Crystal record: AgPtCu2Al8 (C222)

AgPtCu2Al8 was modelled from IrPtCu2Al8 (C222; itself made from Al2Cu by substitution) by replacing Ir by Ag.

VASP relaxed the cell in PBE, with PBE PAW potentials (Al, Cu, Ag, Pt), a 500 eV cutoff, Gaussian smearing of 0.1 eV. A copy was also relaxed with the machine-learned potential MACE-MPA-0.

Computing times, on virtual CPUs of a shared server
Method | k-points | One run
PBE (VASP) | 7×7×4 | not given
r2SCAN (GPAW) | 7×7×4 | 3.6 min on 8 CPUs
MACE-MPA-0 | n/a | under 1 s on 1 CPU
One run is the wall time to compute the 12-atom cell from scratch, at fixed geometry with those k-points, plus any analysis of its bands, orbitals and charges, which differs between methods.

The density of states is a broadened average over interpolated bands, and can be 20% or more from the value at the Fermi level itself.

The crystal is orthorhombic (C222). Its primitive cell in extended XYZ format, in Å:
12
Lattice="2.5344 -4.3286 0 2.5344 4.3286 0 0 0 8.7857" pbc="T T T"
Al 3.74 0.823 6.554
Al 1.267 2.164 5.197
Al 1.267 2.164 7.882
Al 1.329 -0.823 6.554
Al 1.329 0.823 2.231
Al 1.267 -2.164 0.904
Al 1.267 -2.164 3.589
Al 3.74 -0.823 2.231
Cu 2.534 0 0
Cu 0 0 4.393
Ag 0 0 0
Pt 2.534 0 4.393

Formation energy (eV/atom): PBE gives −0.255, MACE-MPA-0 gives −0.250
Volume per atom (Å³): PBE gives 16.06, MACE-MPA-0 gives 16.00
Bulk modulus (GPa): MACE-MPA-0 gives 114
Density of states within 0.4 eV of E_F (states/eV per atom): PBE gives 0.34

It has no band gap in PBE. With 10×10×5 k-points in place of 7×7×4, PBE gives a density of states within 0.4 eV of E_F of 0.37 states/eV per atom.

At 0 K, MACE-MPA-0 finds no imaginary vibration in a supercell of 48 atoms.